Relaxed structures: YB4

Films of YB4 with (101) faces were cut to different thicknesses. Each has the bulk's composition, and bare surfaces. The in-plane lattice was held at the bulk's, and all atoms relaxed.

The (101) surface of YB4 (P4/mbm), 3.5 Å film, relaxed in r2SCAN:
20
Lattice="7.1024 0 0 0 8.1603 0 0 0 16.2063" pbc="T T F"
B 4.86 4.177 6.743
B 6.335 4.563 7.023
Y 2.169 0.917 7.074
B 7.092 7.725 7.111
B 3.343 5.13 7.163
B 3.529 3.534 7.358
B 6.848 6.088 7.397
Y 5.736 1.919 7.643
B 2.957 6.591 7.792
B 1.274 6.907 7.978
B 5.828 7.439 8.229
B 4.146 7.756 8.414
Y 1.367 4.267 8.563
B 0.254 0.098 8.809
B 3.573 2.652 8.848
B 3.76 1.057 9.043
Y 4.933 5.27 9.132
B 0.011 6.622 9.095
B 0.767 1.624 9.183
B 2.242 2.01 9.463

The (101) surface of YB4 (P4/mbm), 3.5 Å film, relaxed in PBEsol:
20
Lattice="7.0634 0 0 0 8.1124 0 0 0 16.2063" pbc="T T F"
B 4.827 4.138 6.737
B 6.311 4.504 7.039
Y 2.169 0.924 7.109
B 7.051 7.68 7.117
B 3.32 5.089 7.151
B 3.489 3.491 7.347
B 6.808 6.04 7.404
Y 5.7 1.905 7.645
B 2.948 6.552 7.79
B 1.272 6.866 7.97
B 5.791 7.397 8.236
B 4.116 7.71 8.416
Y 1.364 4.245 8.561
B 0.256 0.11 8.803
B 3.574 2.659 8.86
B 3.743 1.061 9.055
Y 4.894 5.226 9.098
B 0.013 6.583 9.089
B 0.752 1.646 9.167
B 2.237 2.013 9.469

The (101) surface of YB4 (P4/mbm), 5.2 Å film, relaxed in r2SCAN:
30
Lattice="7.1024 0 0 0 8.1603 0 0 0 17.9433" pbc="T T F"
B 4.807 4.123 6.715
B 6.179 4.773 6.91
B 0.055 7.814 7.016
Y 2.243 0.929 7.159
B 3.4 5.127 7.173
B 3.44 3.491 7.269
B 6.873 6.135 7.451
Y 5.82 1.866 7.565
B 2.988 6.575 7.852
B 1.262 6.91 7.953
B 5.888 7.436 8.176
B 4.219 7.692 8.495
Y 1.349 4.227 8.637
B 0.292 0.081 8.736
B 3.515 2.674 8.764
B 3.843 1.038 9.208
B 7.066 6.606 9.179
Y 4.9 5.052 9.306
B 0.668 1.588 9.448
B 2.337 1.844 9.767
B 4.813 2.37 9.991
B 6.539 2.705 10.092
Y 2.269 7.414 10.378
B 3.322 3.144 10.492
B 6.991 5.789 10.674
Y 5.794 0.191 10.785
B 6.951 4.152 10.77
B 3.606 1.466 10.927
B 2.628 4.506 11.034
B 1.256 5.156 11.228

The (101) surface of YB4 (P4/mbm), 5.2 Å film, relaxed in PBEsol:
30
Lattice="7.0634 0 0 0 8.1124 0 0 0 17.9433" pbc="T T F"
B 4.783 4.083 6.734
B 6.2 4.651 6.967
B 0.055 7.741 7.02
Y 2.227 0.925 7.204
B 3.4 3.457 7.248
B 3.357 5.087 7.179
B 6.832 6.063 7.48
Y 5.784 1.844 7.586
B 2.972 6.53 7.875
B 1.26 6.857 7.965
B 5.85 7.381 8.177
B 4.192 7.64 8.511
B 0.292 0.078 8.73
Y 1.341 4.197 8.661
B 3.498 2.67 8.755
B 3.824 1.035 9.214
B 7.03 6.556 9.189
Y 4.872 5.028 9.283
B 0.661 1.585 9.432
B 2.319 1.844 9.766
B 4.792 2.368 9.978
B 6.504 2.695 10.068
Y 2.252 7.381 10.357
B 3.3 3.162 10.463
Y 5.759 0.187 10.739
B 6.931 5.768 10.695
B 6.889 4.138 10.764
B 3.587 1.485 10.924
B 2.668 4.574 10.976
B 1.252 5.142 11.21

The (101) surface of YB4 (P4/mbm), 6.9 Å film, relaxed in r2SCAN:
40
Lattice="7.1024 0 0 0 8.1603 0 0 0 19.6803" pbc="T T F"
B 4.791 4.126 6.688
B 6.169 4.776 6.891
B 0.038 7.867 6.999
Y 2.204 0.965 7.164
B 3.342 5.105 7.162
B 3.433 3.486 7.279
B 6.872 6.149 7.408
Y 5.795 1.874 7.585
B 2.971 6.572 7.834
B 1.247 6.92 7.905
B 5.881 7.426 8.165
B 4.197 7.702 8.439
B 0.278 0.081 8.732
B 3.513 2.661 8.745
Y 1.326 4.234 8.75
B 0.001 6.594 9.12
B 3.825 1.004 9.252
Y 4.856 5.065 9.258
B 0.629 1.586 9.486
B 2.309 1.855 9.733
B 4.793 2.358 9.947
B 6.473 2.627 10.194
B 3.277 3.208 10.429
Y 2.247 7.308 10.423
B 7.101 5.778 10.561
B 3.59 1.551 10.936
B 6.825 4.132 10.948
Y 5.777 8.139 10.93
B 2.905 4.671 11.241
B 1.221 4.947 11.515
B 5.855 5.453 11.775
B 4.132 5.801 11.846
Y 1.308 2.339 12.096
B 0.23 6.223 12.272
B 3.669 0.726 12.401
Y 4.898 3.247 12.516
B 3.761 7.268 12.518
B 7.064 4.506 12.681
B 0.933 7.597 12.789
B 2.312 0.086 12.992

The (101) surface of YB4 (P4/mbm), 6.9 Å film, relaxed in PBEsol:
40
Lattice="7.0634 0 0 0 8.1124 0 0 0 19.6803" pbc="T T F"
B 4.765 4.087 6.704
B 6.175 4.684 6.935
B 0.041 7.811 7.004
Y 2.196 0.953 7.207
B 3.321 5.065 7.18
B 3.406 3.446 7.274
B 6.843 6.088 7.422
Y 5.757 1.852 7.616
B 2.96 6.525 7.862
B 1.251 6.868 7.913
B 5.847 7.373 8.168
B 4.177 7.645 8.46
B 0.279 0.079 8.731
B 3.492 2.642 8.742
Y 1.318 4.21 8.78
B 0.005 6.547 9.121
B 3.81 0.99 9.264
Y 4.835 5.024 9.266
B 0.622 1.571 9.497
B 2.293 1.839 9.734
B 4.771 2.349 9.946
B 6.441 2.617 10.184
B 3.253 3.197 10.417
Y 2.228 7.276 10.414
B 7.058 5.754 10.56
B 3.571 1.546 10.938
B 6.784 4.109 10.95
Y 5.745 8.09 10.9
B 2.886 4.655 11.22
B 1.216 4.927 11.512
B 5.813 5.432 11.767
B 4.103 5.775 11.818
Y 1.306 2.336 12.064
B 0.221 6.212 12.259
B 3.658 0.742 12.406
Y 4.867 3.234 12.473
B 3.743 7.235 12.501
B 7.023 4.489 12.676
B 0.888 7.616 12.745
B 2.298 0.101 12.976
